Zr2TaB6 (P6/mmm)

Zr2TaB6 was built from Zr2MoB6 (P6/mmm) by replacing Mo by Ta.

How was it computed?
Structure relaxed by PBEsol in our DFT code. Relaxed separately: the machine-learned potential SevenNet-0.

Computing times, on virtual CPUs of a shared AMD EPYC server
Method | k-points | One run
PBEsol (our DFT code) | 7×7×10 | 17 s on 1 CPU
r2SCAN (our DFT code) | 7×7×10 | 20 s on 1 CPU
MS1 (VASP) | 7×7×10 | not given
HSE06 (our DFT code) | 7×7×10 | 28 s on 4 CPUs
SevenNet-0 | n/a | under 1 s on 1 CPU
One run is the wall time to compute the 9-atom cell from scratch, at fixed geometry with those k-points, plus any analysis of its bands, orbitals and charges, which differs between methods.

The resistivity is only the part that phonons cause in a perfect, ordered crystal, by the Boltzmann equation with harmonic phonons and no thermal expansion. In tests, half of 74 compounds measured 1.1 to 2 times r2SCAN's value, or 1.2 to 2.1 times PBEsol's, in part from their defects. A quarter measured more, carbides often several times as much, and a few about a third less than was computed. Spin-orbit coupling is left out, and can matter with Ta: in tests with Ta, W, Re, Ir and Pt, leaving it out put the resistivity 4 to 36% low. The mean over directions is the inverse of the mean conductivity, and is near a polycrystal's value.

Where are the atoms?
data_Zr2TaB6
_symmetry_space_group_name_H-M 'P6/mmm'
_symmetry_Int_Tables_number 191
_cell_length_a 5.422
_cell_length_b 5.422
_cell_length_c 3.421
_cell_angle_alpha 90
_cell_angle_beta 90
_cell_angle_gamma 120
loop_
_atom_site_label
_atom_site_fract_x
_atom_site_fract_y
_atom_site_fract_z
B1 0 0.33 0.5
Zr1 0.3333 0.6667 0
Ta1 0 0 0

What does the calculation predict?
Property | PBEsol | SevenNet-0
Formation energy (eV/atom) | −0.972 | −0.927
Volume per atom (Å³) | 9.68 | 9.89
Resistivity from phonons at 300 K (mean over directions), in μΩ cm | 5.73 | n/a
Bulk modulus (GPa) | 272 | 268

It has no band gap in PBEsol, and the states at the Fermi level are mainly Zr d and Ta d. It has none in HSE06 either.

What is known of its stability?
At 0 K, PBEsol finds no imaginary vibration in a supercell of 144 atoms, though r2SCAN in our DFT code finds an imaginary vibration in a supercell of 144 atoms, which may only come from too few k-points.